Relaxed structures: HgSnBi2

In HgSnBi2, one Sn atom in 8 was replaced by Al or Ga. All runs used one cell of 32 atoms, in which the atoms and the lattice relaxed.

HgSnBi2 (Fm-3m), relaxed in r2SCAN+SOC (our DFT code):
{"group": "Fm-3m", "cell": {"a": 7.759}, "sites": [["Bi", "8c", 0.25, 0.25, 0.25], ["Hg", "4a", 0, 0, 0], ["Sn", "4b", 0, 0, 0.5]]}

HgSnBi2 (Fm-3m), relaxed in HISS (our DFT code):
{"group": "Fm-3m", "cell": {"a": 7.675}, "sites": [["Bi", "8c", 0.25, 0.25, 0.25], ["Hg", "4a", 0, 0, 0], ["Sn", "4b", 0, 0, 0.5]]}

HgSnBi2 (Fm-3m), relaxed in HSE06 (our DFT code):
{"group": "Fm-3m", "cell": {"a": 7.695}, "sites": [["Bi", "8c", 0.25, 0.25, 0.25], ["Hg", "4a", 0, 0, 0], ["Sn", "4b", 0, 0, 0.5]]}

HgSnBi2 (Fm-3m), relaxed in LDA (CP2K):
{"group": "Fm-3m", "cell": {"a": 7.573}, "sites": [["Bi", "8c", 0.25, 0.25, 0.25], ["Hg", "4a", 0, 0, 0], ["Sn", "4b", 0, 0, 0.5]]}

Al substituting for Sn in HgSnBi2 (Fm-3m), 1 in 8, relaxed in r2SCAN (our DFT code):
{"group": "Fm-3m", "cell": {"a": 15.459}, "sites": [["Al", "4b", 0, 0, 0.5], ["Bi", "32f", 0.1104, 0.1104, 0.3896], ["Bi", "32f", 0.1342, 0.1342, 0.1342], ["Hg", "8c", 0.25, 0.25, 0.25], ["Hg", "24e", 0, 0, 0.2272], ["Sn", "4a", 0, 0, 0], ["Sn", "24d", 0, 0.25, 0.25]]}

Al substituting for Sn in HgSnBi2 (Fm-3m), 1 in 8, relaxed in PBEsol (our DFT code):
{"group": "Fm-3m", "cell": {"a": 15.212}, "sites": [["Al", "4b", 0, 0, 0.5], ["Bi", "32f", 0.1135, 0.1135, 0.3865], ["Bi", "32f", 0.1306, 0.1306, 0.1306], ["Hg", "8c", 0.25, 0.25, 0.25], ["Hg", "24e", 0, 0, 0.235], ["Sn", "4a", 0, 0, 0], ["Sn", "24d", 0, 0.25, 0.25]]}

Al substituting for Sn in HgSnBi2 (Fm-3m), 1 in 8, relaxed in r2SCAN+SOC (our DFT code):
{"group": "Fm-3m", "cell": {"a": 15.517}, "sites": [["Al", "4b", 0, 0, 0.5], ["Bi", "32f", 0.1117, 0.1117, 0.3883], ["Bi", "32f", 0.1348, 0.1348, 0.1348], ["Hg", "8c", 0.25, 0.25, 0.25], ["Hg", "24e", 0, 0, 0.2283], ["Sn", "4a", 0, 0, 0], ["Sn", "24d", 0, 0.25, 0.25]]}

Al substituting for Sn in HgSnBi2 (Fm-3m), 1 in 8, relaxed in HISS (our DFT code):
{"group": "Fm-3m", "cell": {"a": 15.35}, "sites": [["Al", "4b", 0, 0, 0.5], ["Bi", "32f", 0.1105, 0.1105, 0.3895], ["Bi", "32f", 0.1343, 0.1343, 0.1343], ["Hg", "8c", 0.25, 0.25, 0.25], ["Hg", "24e", 0, 0, 0.2274], ["Sn", "4a", 0, 0, 0], ["Sn", "24d", 0, 0.25, 0.25]]}

Al substituting for Sn in HgSnBi2 (Fm-3m), 1 in 8, relaxed in HSE06 (our DFT code):
{"group": "Fm-3m", "cell": {"a": 15.379}, "sites": [["Al", "4b", 0, 0, 0.5], ["Bi", "32f", 0.1114, 0.1114, 0.3886], ["Bi", "32f", 0.1332, 0.1332, 0.1332], ["Hg", "8c", 0.25, 0.25, 0.25], ["Hg", "24e", 0, 0, 0.2299], ["Sn", "4a", 0, 0, 0], ["Sn", "24d", 0, 0.25, 0.25]]}

Al substituting for Sn in HgSnBi2 (Fm-3m), 1 in 8, relaxed in LDA (CP2K):
{"group": "Fm-3m", "cell": {"a": 15.124}, "sites": [["Al", "4b", 0, 0, 0.5], ["Bi", "32f", 0.1127, 0.1127, 0.3873], ["Bi", "32f", 0.1327, 0.1327, 0.1327], ["Hg", "8c", 0.25, 0.25, 0.25], ["Hg", "24e", 0, 0, 0.2301], ["Sn", "4a", 0, 0, 0], ["Sn", "24d", 0, 0.25, 0.25]]}

Ga substituting for Sn in HgSnBi2 (Fm-3m), 1 in 8, relaxed in r2SCAN (our DFT code):
{"group": "Fm-3m", "cell": {"a": 15.447}, "sites": [["Bi", "32f", 0.1117, 0.1117, 0.3883], ["Bi", "32f", 0.1339, 0.1339, 0.1339], ["Ga", "4b", 0, 0, 0.5], ["Hg", "8c", 0.25, 0.25, 0.25], ["Hg", "24e", 0, 0, 0.2288], ["Sn", "4a", 0, 0, 0], ["Sn", "24d", 0, 0.25, 0.25]]}

Ga substituting for Sn in HgSnBi2 (Fm-3m), 1 in 8, relaxed in PBEsol (our DFT code):
{"group": "Fm-3m", "cell": {"a": 15.199}, "sites": [["Bi", "32f", 0.1147, 0.1147, 0.3853], ["Bi", "32f", 0.1306, 0.1306, 0.1306], ["Ga", "4b", 0, 0, 0.5], ["Hg", "8c", 0.25, 0.25, 0.25], ["Hg", "24e", 0, 0, 0.2363], ["Sn", "4a", 0, 0, 0], ["Sn", "24d", 0, 0.25, 0.25]]}

Ga substituting for Sn in HgSnBi2 (Fm-3m), 1 in 8, relaxed in r2SCAN+SOC (our DFT code):
{"group": "Fm-3m", "cell": {"a": 15.508}, "sites": [["Bi", "32f", 0.1138, 0.1138, 0.3862], ["Bi", "32f", 0.1345, 0.1345, 0.1345], ["Ga", "4b", 0, 0, 0.5], ["Hg", "8c", 0.25, 0.25, 0.25], ["Hg", "24e", 0, 0, 0.2307], ["Sn", "4a", 0, 0, 0], ["Sn", "24d", 0, 0.25, 0.25]]}

Ga substituting for Sn in HgSnBi2 (Fm-3m), 1 in 8, relaxed in HISS (our DFT code):
{"group": "Fm-3m", "cell": {"a": 15.338}, "sites": [["Bi", "32f", 0.112, 0.112, 0.388], ["Bi", "32f", 0.1339, 0.1339, 0.1339], ["Ga", "4b", 0, 0, 0.5], ["Hg", "8c", 0.25, 0.25, 0.25], ["Hg", "24e", 0, 0, 0.2289], ["Sn", "4a", 0, 0, 0], ["Sn", "24d", 0, 0.25, 0.25]]}

Ga substituting for Sn in HgSnBi2 (Fm-3m), 1 in 8, relaxed in HSE06 (our DFT code):
{"group": "Fm-3m", "cell": {"a": 15.37}, "sites": [["Bi", "32f", 0.1129, 0.1129, 0.3871], ["Bi", "32f", 0.1329, 0.1329, 0.1329], ["Ga", "4b", 0, 0, 0.5], ["Hg", "8c", 0.25, 0.25, 0.25], ["Hg", "24e", 0, 0, 0.2315], ["Sn", "4a", 0, 0, 0], ["Sn", "24d", 0, 0.25, 0.25]]}

Ga substituting for Sn in HgSnBi2 (Fm-3m), 1 in 8, relaxed in LDA (CP2K):
{"group": "Fm-3m", "cell": {"a": 15.12}, "sites": [["Bi", "32f", 0.1141, 0.1141, 0.3859], ["Bi", "32f", 0.1324, 0.1324, 0.1324], ["Ga", "4b", 0, 0, 0.5], ["Hg", "8c", 0.25, 0.25, 0.25], ["Hg", "24e", 0, 0, 0.2316], ["Sn", "4a", 0, 0, 0], ["Sn", "24d", 0, 0.25, 0.25]]}
